Relaxed structures: Cd4S3Te

In Cd4S3Te, one S atom in 12 (site 2 of 3) was replaced by Cl or As. All runs used one cell of 32 atoms, in which the atoms and the lattice relaxed.

Cd4S3Te (R3m), relaxed in r2SCAN (our DFT code):
{"group": "R3m", "cell": {"a": 4.271, "c": 41.982}, "sites": [["Cd", "3a", 0, 0, 0], ["Cd", "3a", 0, 0, 0.2366], ["Cd", "3a", 0, 0, 0.4907], ["Cd", "3a", 0, 0, 0.7451], ["S", "3a", 0, 0, 0.0603], ["S", "3a", 0, 0, 0.5515], ["S", "3a", 0, 0, 0.8059], ["Te", "3a", 0, 0, 0.304]]}

Cd4S3Te (R3m), relaxed in PBEsol (our DFT code):
{"group": "R3m", "cell": {"a": 4.228, "c": 41.644}, "sites": [["Cd", "3a", 0, 0, 0.2548], ["Cd", "3a", 0, 0, 0.5093], ["Cd", "3a", 0, 0, 0.7635], ["Cd", "3a", 0, 0, 0.9998], ["S", "3a", 0, 0, 0.1941], ["S", "3a", 0, 0, 0.4485], ["S", "3a", 0, 0, 0.9397], ["Te", "3a", 0, 0, 0.6962]]}

Cd4S3Te (R3m), relaxed in SOGGA11 (VASP):
{"group": "R3m", "cell": {"a": 4.395, "c": 43.515}, "sites": [["Cd", "3a", 0, 0, 0.0003], ["Cd", "3a", 0, 0, 0.2548], ["Cd", "3a", 0, 0, 0.5088], ["Cd", "3a", 0, 0, 0.7629], ["S", "3a", 0, 0, 0.1944], ["S", "3a", 0, 0, 0.4484], ["S", "3a", 0, 0, 0.9404], ["Te", "3a", 0, 0, 0.6959]]}

Cd4S3Te (R3m), relaxed in r2SCAN+rVV10 (our DFT code):
{"group": "R3m", "cell": {"a": 4.25, "c": 41.755}, "sites": [["Cd", "3a", 0, 0, 0.2549], ["Cd", "3a", 0, 0, 0.5093], ["Cd", "3a", 0, 0, 0.7635], ["Cd", "3a", 0, 0, 0.9999], ["S", "3a", 0, 0, 0.1941], ["S", "3a", 0, 0, 0.4485], ["S", "3a", 0, 0, 0.9396], ["Te", "3a", 0, 0, 0.6961]]}

Cd4S3Te (R3m), relaxed in HISS (our DFT code):
{"group": "R3m", "cell": {"a": 4.25, "c": 41.834}, "sites": [["Cd", "3a", 0, 0, 0.2367], ["Cd", "3a", 0, 0, 0.4908], ["Cd", "3a", 0, 0, 0.7451], ["Cd", "3a", 0, 0, 0], ["S", "3a", 0, 0, 0.0602], ["S", "3a", 0, 0, 0.5515], ["S", "3a", 0, 0, 0.8058], ["Te", "3a", 0, 0, 0.304]]}

Cl substituting for S (site 2 of 3) in Cd4S3Te (R3m), 1 in 12, relaxed in r2SCAN (our DFT code):
{"group": "R3m", "cell": {"a": 8.61, "c": 42.06}, "sites": [["Cd", "3a", 0, 0, 0.0147], ["Cd", "3a", 0, 0, 0.263], ["Cd", "3a", 0, 0, 0.5], ["Cd", "3a", 0, 0, 0.7555], ["Cd", "9b", 0.0264, 0.5132, 0.2617], ["Cd", "9b", 0.1674, 0.3347, 0.0885], ["Cd", "9b", 0.1679, 0.3358, 0.3436], ["Cd", "9b", 0.1684, 0.3368, 0.8326], ["Cl", "3a", 0, 0, 0.9487], ["S", "3a", 0, 0, 0.4398], ["S", "3a", 0, 0, 0.6945], ["S", "9b", 0.0027, 0.5013, 0.949], ["S", "9b", 0.1669, 0.3339, 0.7726], ["S", "9b", 0.1672, 0.3344, 0.0273], ["Te", "3a", 0, 0, 0.1958], ["Te", "9b", 0.168, 0.336, 0.5285]]}

Cl substituting for S (site 2 of 3) in Cd4S3Te (R3m), 1 in 12, relaxed in PBEsol (our DFT code):
{"group": "R3m", "cell": {"a": 8.522, "c": 41.699}, "sites": [["Cd", "3a", 0, 0, 0.0146], ["Cd", "3a", 0, 0, 0.263], ["Cd", "3a", 0, 0, 0.5001], ["Cd", "3a", 0, 0, 0.7556], ["Cd", "9b", 0.026, 0.513, 0.2616], ["Cd", "9b", 0.1674, 0.3348, 0.0886], ["Cd", "9b", 0.168, 0.336, 0.3436], ["Cd", "9b", 0.1685, 0.337, 0.8325], ["Cl", "3a", 0, 0, 0.9486], ["S", "3a", 0, 0, 0.4399], ["S", "3a", 0, 0, 0.6946], ["S", "9b", 0.0029, 0.5015, 0.9491], ["S", "9b", 0.167, 0.3339, 0.7726], ["S", "9b", 0.1674, 0.3347, 0.0273], ["Te", "3a", 0, 0, 0.1959], ["Te", "9b", 0.1682, 0.3365, 0.5286]]}

Cl substituting for S (site 2 of 3) in Cd4S3Te (R3m), 1 in 12, relaxed in r2SCAN+rVV10 (our DFT code):
{"group": "R3m", "cell": {"a": 8.565, "c": 41.805}, "sites": [["Cd", "3a", 0, 0, 0.0147], ["Cd", "3a", 0, 0, 0.2631], ["Cd", "3a", 0, 0, 0.5001], ["Cd", "3a", 0, 0, 0.7556], ["Cd", "9b", 0.0251, 0.5126, 0.2619], ["Cd", "9b", 0.1675, 0.3349, 0.0885], ["Cd", "9b", 0.168, 0.3359, 0.3437], ["Cd", "9b", 0.1684, 0.3369, 0.8324], ["Cl", "3a", 0, 0, 0.9487], ["S", "3a", 0, 0, 0.4397], ["S", "3a", 0, 0, 0.6945], ["S", "9b", 0.0029, 0.5014, 0.9491], ["S", "9b", 0.167, 0.334, 0.7724], ["S", "9b", 0.1673, 0.3345, 0.0271], ["Te", "3a", 0, 0, 0.1959], ["Te", "9b", 0.1682, 0.3364, 0.5286]]}

Cl substituting for S (site 2 of 3) in Cd4S3Te (R3m), 1 in 12, relaxed in HSE06 (our DFT code):
{"group": "R3m", "cell": {"a": 8.62, "c": 42.171}, "sites": [["Cd", "3a", 0, 0, 0.2446], ["Cd", "3a", 0, 0, 0.5], ["Cd", "3a", 0, 0, 0.7372], ["Cd", "3a", 0, 0, 0.9851], ["Cd", "9b", 0.0012, 0.5006, 0.2447], ["Cd", "9b", 0.0025, 0.5013, 0.9899], ["Cd", "9b", 0.0032, 0.5016, 0.5006], ["Cd", "9b", 0.1801, 0.3602, 0.0718], ["Cl", "3a", 0, 0, 0.0514], ["S", "3a", 0, 0, 0.3055], ["S", "3a", 0, 0, 0.5601], ["S", "9b", 0.0004, 0.5002, 0.5605], ["S", "9b", 0.0011, 0.5006, 0.3059], ["S", "9b", 0.1678, 0.3356, 0.3845], ["Te", "3a", 0, 0, 0.8043], ["Te", "9b", 0.0022, 0.5011, 0.8049]]}

As substituting for S (site 2 of 3) in Cd4S3Te (R3m), 1 in 12, spin-polarized, relaxed in r2SCAN (our DFT code):
{"group": "R3m", "cell": {"a": 8.513, "c": 42.535}, "sites": [["As", "3a", 0, 0, 0.0521], ["Cd", "3a", 0, 0, 0.2461], ["Cd", "3a", 0, 0, 0.5028], ["Cd", "3a", 0, 0, 0.735], ["Cd", "3a", 0, 0, 0.9918], ["Cd", "9b", 0, 0.5, 0.7355], ["Cd", "9b", 0.1671, 0.3343, 0.834], ["Cd", "9b", 0.1672, 0.3345, 0.5791], ["Cd", "9b", 0.1676, 0.3352, 0.3242], ["S", "3a", 0, 0, 0.3058], ["S", "3a", 0, 0, 0.5611], ["S", "9b", 0.0003, 0.5002, 0.0512], ["S", "9b", 0.0016, 0.5008, 0.305], ["S", "9b", 0.1669, 0.3337, 0.8932], ["Te", "3a", 0, 0, 0.8033], ["Te", "9b", 0.1692, 0.3384, 0.1373]]}

As substituting for S (site 2 of 3) in Cd4S3Te (R3m), 1 in 12, spin-polarized, relaxed in PBEsol (our DFT code):
{"group": "R3m", "cell": {"a": 8.428, "c": 42.139}, "sites": [["As", "3a", 0, 0, 0.9477], ["Cd", "3a", 0, 0, 0.0081], ["Cd", "3a", 0, 0, 0.2649], ["Cd", "3a", 0, 0, 0.4969], ["Cd", "3a", 0, 0, 0.754], ["Cd", "9b", 0.0011, 0.5006, 0.2644], ["Cd", "9b", 0.0014, 0.5007, 0.4994], ["Cd", "9b", 0.0016, 0.5008, 0.7543], ["Cd", "9b", 0.0019, 0.5009, 0.0091], ["S", "3a", 0, 0, 0.4386], ["S", "3a", 0, 0, 0.6942], ["S", "9b", 0.0004, 0.5002, 0.4402], ["S", "9b", 0.1668, 0.3336, 0.2821], ["S", "9b", 0.1672, 0.3344, 0.0283], ["Te", "3a", 0, 0, 0.1969], ["Te", "9b", 0.006, 0.503, 0.1962]]}

As substituting for S (site 2 of 3) in Cd4S3Te (R3m), 1 in 12, spin-polarized, relaxed in SOGGA11 (VASP):
{"group": "R3m", "cell": {"a": 8.763, "c": 44.04}, "sites": [["As", "3a", 0, 0, 0.0517], ["Cd", "3a", 0, 0, 0.2459], ["Cd", "3a", 0, 0, 0.5019], ["Cd", "3a", 0, 0, 0.7355], ["Cd", "3a", 0, 0, 0.9918], ["Cd", "9b", 0.0002, 0.5001, 0.736], ["Cd", "9b", 0.1667, 0.3334, 0.834], ["Cd", "9b", 0.1667, 0.3335, 0.5792], ["Cd", "9b", 0.1674, 0.3348, 0.3244], ["S", "3a", 0, 0, 0.3054], ["S", "3a", 0, 0, 0.5601], ["S", "9b", 0, 0.5, 0.5595], ["S", "9b", 0, 0.5, 0.0512], ["S", "9b", 0.0024, 0.5012, 0.3048], ["Te", "3a", 0, 0, 0.8037], ["Te", "9b", 0.1682, 0.3364, 0.1376]]}

As substituting for S (site 2 of 3) in Cd4S3Te (R3m), 1 in 12, spin-polarized, relaxed in r2SCAN+rVV10 (our DFT code):
{"group": "R3m", "cell": {"a": 8.466, "c": 42.32}, "sites": [["As", "3a", 0, 0, 0.9478], ["Cd", "3a", 0, 0, 0.0081], ["Cd", "3a", 0, 0, 0.265], ["Cd", "3a", 0, 0, 0.497], ["Cd", "3a", 0, 0, 0.7539], ["Cd", "9b", 0.0005, 0.5002, 0.2645], ["Cd", "9b", 0.001, 0.5005, 0.4994], ["Cd", "9b", 0.0016, 0.5008, 0.7543], ["Cd", "9b", 0.0018, 0.5009, 0.0091], ["S", "3a", 0, 0, 0.4386], ["S", "3a", 0, 0, 0.6941], ["S", "9b", 0.0005, 0.5003, 0.4402], ["S", "9b", 0.1669, 0.3337, 0.2821], ["S", "9b", 0.1673, 0.3346, 0.0283], ["Te", "3a", 0, 0, 0.1969], ["Te", "9b", 0.0056, 0.5028, 0.1962]]}
